Relaxed structures: Zr6ZnSb2

One point defect at a time was put into Zr6ZnSb2: Zr vacancy (11-fold site); H interstitial. The perfect cell has 27 atoms. Its lattice was held, and the atoms relaxed.

Zr6ZnSb2 (P31m), relaxed in r2SCAN:
{"group": "P31m", "cell": {"a": 7.697, "c": 3.851}, "sites": [["Sb", "2b", "1/3", "2/3", 0.5], ["Zn", "1a", 0, 0, 0.0001], ["Zr", "3c", 0, 0.4047, 0], ["Zr", "3c", 0, 0.7565, 0.4999]]}

Zr6ZnSb2 (P31m), relaxed in PBEsol:
{"group": "P31m", "cell": {"a": 7.634, "c": 3.79}, "sites": [["Sb", "2b", "1/3", "2/3", 0.5], ["Zn", "1a", 0, 0, 0.0002], ["Zr", "3c", 0, 0.4044, 0], ["Zr", "3c", 0, 0.755, 0.5]]}

A neutral Zr vacancy (11-fold site) in Zr6ZnSb2 (P31m), 27-atom cell, relaxed in r2SCAN:
26
Lattice="7.6967 0 3.8513 -3.8483 6.6655 3.8513 -3.8483 -6.6655 3.8513" pbc="T T T"
Zr -0.935 -1.63 1.919
Zr 1.88 -0.005 1.919
Zr -0.942 1.632 1.897
Zr 1.568 -2.717 3.823
Zr -3.059 0.033 3.836
Zr 1.502 2.666 3.836
Zn -3.829 6.632 3.831
Zr -2.243 -3.983 3.867
Zn 0.025 -0.043 3.867
Zr 4.571 -0.049 3.867
Zr -2.278 3.946 3.872
Sb -3.866 -2.212 5.73
Zr -0.949 1.644 5.718
Sb 3.848 2.242 5.73
Sb 0.013 -4.429 5.819
Sb 3.829 -2.226 5.819
Zr -0.938 -1.632 5.847
Zr 1.882 -0.004 5.847
Sb -3.857 2.207 5.778
Sb 0.018 4.444 5.778
Zr 2.888 -5.002 5.874
Zr -3.111 -0.01 7.697
Zn -0.075 0.131 7.717
Zr 1.565 2.689 7.697
Zr -0.923 -1.622 9.569
Zr 1.866 -0.012 9.569

A neutral Zr vacancy (11-fold site) in Zr6ZnSb2 (P31m), 27-atom cell, relaxed in PBEsol:
26
Lattice="7.6339 0 3.7902 -3.8169 6.6112 3.7902 -3.8169 -6.6112 3.7902" pbc="T T T"
Zr -0.937 -1.632 1.894
Zr 1.882 -0.004 1.894
Zr -0.938 1.624 1.863
Zr -2.221 -3.957 3.81
Zr 1.558 -2.699 3.764
Zr 4.538 -0.055 3.81
Zr -3.035 0.039 3.77
Zn 0.026 -0.044 3.809
Zr 1.484 2.648 3.77
Zr -2.259 3.912 3.809
Zn -3.789 6.562 3.772
Sb -3.838 -2.193 5.627
Zr -0.952 1.649 5.614
Sb 3.818 2.227 5.627
Sb 0.02 -4.391 5.736
Sb 3.792 -2.212 5.736
Sb -3.831 2.186 5.686
Sb 0.022 4.411 5.686
Zr 2.86 -4.953 5.798
Zr -0.935 -1.628 5.762
Zr 1.878 -0.004 5.762
Zr -3.091 -0.006 7.575
Zn -0.085 0.147 7.591
Zr 1.551 2.674 7.575
Zr -0.919 -1.617 9.406
Zr 1.86 -0.013 9.406

A neutral H interstitial in Zr6ZnSb2 (P31m), 27-atom cell, relaxed in r2SCAN:
28
Lattice="7.6967 0 3.8513 -3.8483 6.6655 3.8513 -3.8483 -6.6655 3.8513" pbc="T T T"
Zr -0.929 -1.623 1.922
Zr 1.879 0.001 1.927
Zr -0.943 1.609 1.927
Zr 1.561 -2.699 3.847
Zr 4.578 -0.005 3.846
Zr -2.288 -3.967 3.854
Zr -3.134 -0.026 3.853
Zn 0.006 -0.004 3.851
Zr 1.574 2.684 3.86
Zr -2.293 3.966 3.853
Sb 3.875 -2.254 5.736
Sb 0.005 -4.442 5.779
Sb -3.82 -2.257 5.823
Zr -0.931 -1.627 5.773
Zr 1.878 -0.011 5.783
Zr -0.941 1.618 5.768
Sb -3.847 2.218 5.778
Sb 3.859 2.22 5.774
Sb -0.002 4.438 5.773
Zr 1.592 -2.686 7.707
H 2.483 -0.623 7.703
Zn -7.687 0 7.701
Zr -3.125 -0.002 7.708
Zn -0.045 0.014 7.703
Zr 1.565 2.709 7.692
Zr -0.938 -1.628 9.634
Zr 1.879 -0.011 9.621
Zr -0.944 1.616 9.635

A neutral H interstitial in Zr6ZnSb2 (P31m), 27-atom cell, relaxed in PBEsol:
28
Lattice="7.6339 0 3.7902 -3.8169 6.6112 3.7902 -3.8169 -6.6112 3.7902" pbc="T T T"
Zr -0.928 -1.62 1.89
Zr 1.875 0.003 1.897
Zr -0.942 1.607 1.897
Zr -2.272 -3.934 3.792
Zr 1.547 -2.675 3.786
Zr -3.106 -0.028 3.792
Zn 0.001 -0.003 3.787
Zr 4.542 -0.004 3.784
Zr 1.559 2.661 3.799
Zr -2.275 3.935 3.792
Sb 3.841 -2.233 5.644
Sb 0.004 -4.403 5.688
Sb -3.792 -2.236 5.731
Zr -0.931 -1.622 5.683
Zr 1.874 -0.009 5.68
Zr -0.939 1.614 5.679
Sb -3.816 2.2 5.688
Sb 3.829 2.202 5.681
Sb -0.002 4.402 5.682
Zr 1.581 -2.662 7.584
H 2.464 -0.63 7.581
Zn -7.628 0.001 7.58
Zr -3.097 -0.001 7.586
Zn -0.03 0.01 7.581
Zr 1.553 2.681 7.569
Zr -0.937 -1.624 9.482
Zr 1.875 -0.009 9.479
Zr -0.942 1.613 9.479
